Tetragonal V4TaC5 from first principles

This crystal was built from Zr4TaC5 (I4/mmm; itself made from ZrC by substitution) by replacing Zr by V.

PBEsol: plane-wave DFT (Quantum ESPRESSO), gave the structure
MACE-MPA-0: machine-learned potential, relaxed for itself

Computing times, on virtual CPUs of a shared server
Method | k-points | One run
PBEsol (Quantum ESPRESSO) | 9×9×9 | 75 s on 8 CPUs
MS2 (VASP) | 9×9×9 | not given
MACE-MPA-0 | n/a | under 1 s on 1 CPU
One run is the wall time to compute the 10-atom cell from scratch, at fixed geometry with those k-points, plus any analysis of its bands, orbitals and charges, which differs between methods.

The density of states is a broadened average over interpolated bands, and can be 20% or more from the value at the Fermi level itself. The formation energy's elemental references include diamond-cubic C.

The crystal is tetragonal (I4/mmm). Its primitive cell in extended XYZ format, in Å:
10
Lattice="0 0 2.9788 -2.9788 0 0 1.4894 -10.4537 1.4894" pbc="T T T"
C 0 -6.25 2.979
C -1.489 -8.275 1.489
C -1.489 0 1.489
C 0 -2.178 2.979
C -1.489 -4.204 1.489
V 0 -4.215 2.979
V -1.489 -6.239 1.489
V 0 -8.263 2.979
V -1.489 -2.191 1.489
Ta 0 0 0

Method | Formation energy (eV/atom) | Volume per atom (Å³) | Bulk modulus (GPa) | Density of states at E_F (states/eV per atom)
PBEsol | −0.519 | 9.28 | n/a | 0.53
MACE-MPA-0 | −0.462 | 9.53 | 323 | n/a

It has no band gap in PBEsol, and the states at the Fermi level are mainly V d.

At 0 K, MACE-MPA-0 finds no imaginary vibration in a supercell of 40 atoms.